Relaxed structures: ZrPdSn

In ZrPdSn, every Sn atom was replaced by Si or Ge. Each began in the structure of ZrPdSn, and the atoms and the lattice relaxed within its symmetry.

ZrPdSi (F-43m), relaxed in PBEsol (VASP):
{"group": "F-43m", "cell": {"a": 6.035}, "sites": [["Pd", "4c", 0.25, 0.25, 0.25], ["Si", "4a", 0, 0, 0], ["Zr", "4b", 0, 0, 0.5]]}

ZrPdSi (F-43m), relaxed in LDA (Quantum ESPRESSO):
{"group": "F-43m", "cell": {"a": 5.994}, "sites": [["Pd", "4c", 0.25, 0.25, 0.25], ["Si", "4a", 0, 0, 0], ["Zr", "4b", 0, 0, 0.5]]}

ZrPdGe (F-43m), relaxed in LDA (Quantum ESPRESSO):
{"group": "F-43m", "cell": {"a": 6.046}, "sites": [["Ge", "4a", 0, 0, 0], ["Pd", "4c", 0.25, 0.25, 0.25], ["Zr", "4b", 0, 0, 0.5]]}

ZrPdGe (F-43m), held on the lattice of ZrPdSn, relaxed in PBEsol (VASP):
{"group": "F-43m", "cell": {"a": 6.31}, "sites": [["Ge", "4a", 0, 0, 0], ["Pd", "4c", 0.25, 0.25, 0.25], ["Zr", "4b", 0, 0, 0.5]]}

ZrPdGe (F-43m), held on the lattice of ZrPdSn, relaxed in LDA (Quantum ESPRESSO):
{"group": "F-43m", "cell": {"a": 6.259}, "sites": [["Ge", "4a", 0, 0, 0], ["Pd", "4c", 0.25, 0.25, 0.25], ["Zr", "4b", 0, 0, 0.5]]}
